Computed properties of PbZn3Se3Te (Imm2)

This crystal was built from CdZn3Se3Te (R3m; itself made from CdZn3Se4 by substitution) by rearranging the Se and Te atoms into a pattern of space group Imm2, then replacing Cd by Pb.

How was it computed?
VASP relaxed the cell in HSE06, with PBE PAW potentials (Zn, Se, Te_GW, Pb_d), a 450 eV cutoff, Gaussian smearing of 0.02 eV, 25% exact exchange screened at 0.2 1/Å, and energies, forces and stresses corrected to twice the k-points along each axis by r2SCAN's change. That geometry also served for G0W0@r2SCAN (VASP).

Computing times, on virtual CPUs of a shared Intel Xeon server
Method | k-points | One run
HSE06 (VASP) | 2×2×2 | 7.6 min on 16 CPUs
r2SCAN (VASP) | 4×4×4 | 4.7 min on 16 CPUs
B3PW91 (VASP) | 2×2×2 | 3.9 min on 16 CPUs
G0W0@r2SCAN (VASP) | 2×2×2 | 31 min on 16 CPUs
One run is the wall time to compute the 16-atom cell from scratch, at fixed geometry with those k-points, plus any analysis of its bands, orbitals and charges, which differs between methods. Semilocal runs correct the energies, forces and stresses of HSE06 (VASP) for a coarse k-mesh, and a single run's time leaves them out.

The cell's proportions changed by 25% as it relaxed. The G0W0@r2SCAN gap is rough, as its basis and k-mesh aren't fully converged. Spin-orbit coupling is left out of the properties listed below, though the crystal holds Pb and Te. The HSE06 k-mesh is coarse, which can put its gap about 0.05 eV off.

What does the calculation predict?
Property | Method and value
Band gap (eV) | HSE06 gives 1.12, G0W0@r2SCAN gives 1.35
Formation energy (eV/atom) | HSE06 gives −0.600
Volume per atom (Å³) | HSE06 gives 27.39

In HSE06 the gap is indirect. PBEsol in the program VASP disagrees on the band gap, giving 0.36 eV. The machine-learned potential PET-OMAD-S disagrees on the formation energy, giving −0.435 eV/atom.

What is known of its stability?
At 0 K, the machine-learned potential PET-OMAD-S finds no imaginary vibration at the zone centre.

Where are the atoms?
The crystal is orthorhombic, Imm2 (No. 44), with a = 8.241 Å, b = 9.415 Å, c = 11.297 Å. Its sites are Zn 2a (0, 0, 0.4943), 2a (0, 0, 0.9827), 8e (0.251, 0.257, 0.2407); Se 4d (0, 0.210, 0.6236), 4d (0, 0.204, 0.1248), 4c (0.248, 0, 0.8524); Te 4c (0.258, 0, 0.3579); Pb 2b (0, 1/2, 0.0526), 2b (1/2, 0, 0.0250).